Relaxed structures: CoPt2Ni3

The outermost plane of Pt on both faces of a (100) film of CoPt2Ni3 was replaced by Al, Ru or Pd. The film has 12 atoms in its cell. They relaxed, at the in-plane lattice that an earlier step gave it.

A (100) film of CoPt2Ni3, about 13 Å thick (on the ordered crystal's own axes), spin-polarized, relaxed in PBE (Quantum ESPRESSO):
12
Lattice="2.6696 0 0 0 4.4657 0 0 0 23.5563" pbc="T T F"
Pt 0 1.542 6.484
Ni 1.335 3.789 6.579
Co 0 0.042 8.574
Ni 1.335 2.259 8.575
Ni 1.335 0.769 10.643
Pt 0 2.987 10.645
Ni 0 1.549 12.913
Pt 1.335 3.797 12.912
Ni 0 0.059 14.981
Co 1.335 2.275 14.983
Ni 0 2.994 16.978
Pt 1.335 0.775 17.072

A (100) film of CoPt2Ni3, about 13 Å thick (on the ordered crystal's own axes), with Al for the outermost Pt, spin-polarized, relaxed in PBE (Quantum ESPRESSO):
12
Lattice="2.6696 0 0 0 4.4657 0 0 0 23.5815" pbc="T T F"
Al 0 1.674 6.504
Ni 1.335 3.926 6.643
Ni 1.335 2.219 8.55
Co 0 0.033 8.625
Ni 1.335 0.765 10.66
Pt 0 2.976 10.658
Ni 0 1.552 12.922
Pt 1.335 3.807 12.923
Ni 0 0.098 15.032
Co 1.335 2.284 14.956
Ni 0 2.857 16.939
Al 1.335 0.643 17.077

A (100) film of CoPt2Ni3, about 13 Å thick (on the ordered crystal's own axes), with Ru for the outermost Pt, spin-polarized, relaxed in PBE (Quantum ESPRESSO):
12
Lattice="2.6696 0 0 0 4.4657 0 0 0 23.5815" pbc="T T F"
Ru 0 1.521 6.554
Ni 1.335 3.778 6.615
Co 0 0.044 8.568
Ni 1.335 2.224 8.566
Ni 1.335 0.756 10.647
Pt 0 2.973 10.662
Ni 0 1.562 12.935
Pt 1.335 3.81 12.919
Ni 0 0.094 15.016
Co 1.335 2.273 15.014
Ru 1.335 0.797 17.027
Ni 0 3.005 16.967

A (100) film of CoPt2Ni3, about 13 Å thick (on the ordered crystal's own axes), with Pd for the outermost Pt, spin-polarized, relaxed in PBE (Quantum ESPRESSO):
12
Lattice="2.6696 0 0 0 4.4657 0 0 0 23.5815" pbc="T T F"
Pd 0 1.567 6.46
Ni 1.335 3.815 6.654
Co 0 0.059 8.591
Ni 1.335 2.247 8.592
Ni 1.335 0.774 10.663
Pt 0 2.992 10.655
Ni 0 1.544 12.919
Pt 1.335 3.791 12.927
Ni 0 0.07 14.99
Co 1.335 2.258 14.991
Ni 0 2.968 16.927
Pd 1.335 0.75 17.122
